Relaxed structures: Pb2HfTiO6

A uniaxial stress strained Pb2HfTiO6 along [010]. Positive strain is tensile. Indices refer to the conventional cell of the ordered crystal (Pmm2). On the tetragonal axes of the simpler crystal in which Ti and Hf aren't told apart, [010] is of the type <100>. The atoms and the rest of the lattice relaxed, so that the only stress is the imposed one.

Pb2HfTiO6 (Pmm2), -2% uniaxial strain along [010], relaxed in PBEsol (VASP):
{"group": "Pmm2", "cell": {"a": 4.024, "b": 7.776, "c": 4.233}, "sites": [["Hf", "1a", 0, 0, 0.9019], ["O", "1a", 0, 0, 0.4355], ["O", "1b", 0, 0.5, 0.4671], ["O", "1c", 0.5, 0, 0.9733], ["O", "1d", 0.5, 0.5, 0.9651], ["O", "2g", 0, 0.2601, 0.98], ["Pb", "2h", 0.5, 0.258, 0.3459], ["Ti", "1b", 0, 0.5, 0.8852]]}

Pb2HfTiO6 (Pmm2), -1% uniaxial strain along [010], relaxed in PBEsol (VASP):
{"group": "Pmm2", "cell": {"a": 4.021, "b": 7.856, "c": 4.202}, "sites": [["Hf", "1a", 0, 0, 0.9056], ["O", "1a", 0, 0, 0.4352], ["O", "1b", 0, 0.5, 0.4655], ["O", "1c", 0.5, 0, 0.9743], ["O", "1d", 0.5, 0.5, 0.9661], ["O", "2g", 0, 0.2601, 0.9762], ["Pb", "2h", 0.5, 0.2582, 0.3468], ["Ti", "1b", 0, 0.5, 0.8873]]}

Pb2HfTiO6 (Pmm2), +1% uniaxial strain along [010], relaxed in PBEsol (VASP):
{"group": "Pmm2", "cell": {"a": 4.008, "b": 8.014, "c": 4.159}, "sites": [["Hf", "1a", 0, 0, 0.9103], ["O", "1a", 0, 0, 0.4349], ["O", "1b", 0, 0.5, 0.4642], ["O", "1c", 0.5, 0, 0.9765], ["O", "1d", 0.5, 0.5, 0.9686], ["O", "2g", 0, 0.2599, 0.9707], ["Pb", "2h", 0.5, 0.2583, 0.3466], ["Ti", "1b", 0, 0.5, 0.8909]]}

Pb2HfTiO6 (Pmm2), +2% uniaxial strain along [010], relaxed in PBEsol (VASP):
{"group": "Pmm2", "cell": {"a": 4.001, "b": 8.094, "c": 4.143}, "sites": [["Hf", "1a", 0, 0, 0.9118], ["O", "1a", 0, 0, 0.4349], ["O", "1b", 0, 0.5, 0.4641], ["O", "1c", 0.5, 0, 0.9776], ["O", "1d", 0.5, 0.5, 0.9698], ["O", "2g", 0, 0.2598, 0.9687], ["Pb", "2h", 0.5, 0.2584, 0.346], ["Ti", "1b", 0, 0.5, 0.8924]]}

Pb2HfTiO6 (Pmm2), +2% uniaxial strain along [010], other dimensions held, relaxed in PBEsol (VASP):
{"group": "Pmm2", "cell": {"a": 4.015, "b": 8.094, "c": 4.179}, "sites": [["Hf", "1a", 0, 0, 0.9102], ["O", "1a", 0, 0, 0.4366], ["O", "1b", 0, 0.5, 0.4681], ["O", "1c", 0.5, 0, 0.9776], ["O", "1d", 0.5, 0.5, 0.9714], ["O", "2g", 0, 0.2597, 0.9706], ["Pb", "2h", 0.5, 0.2581, 0.3419], ["Ti", "1b", 0, 0.5, 0.8913]]}
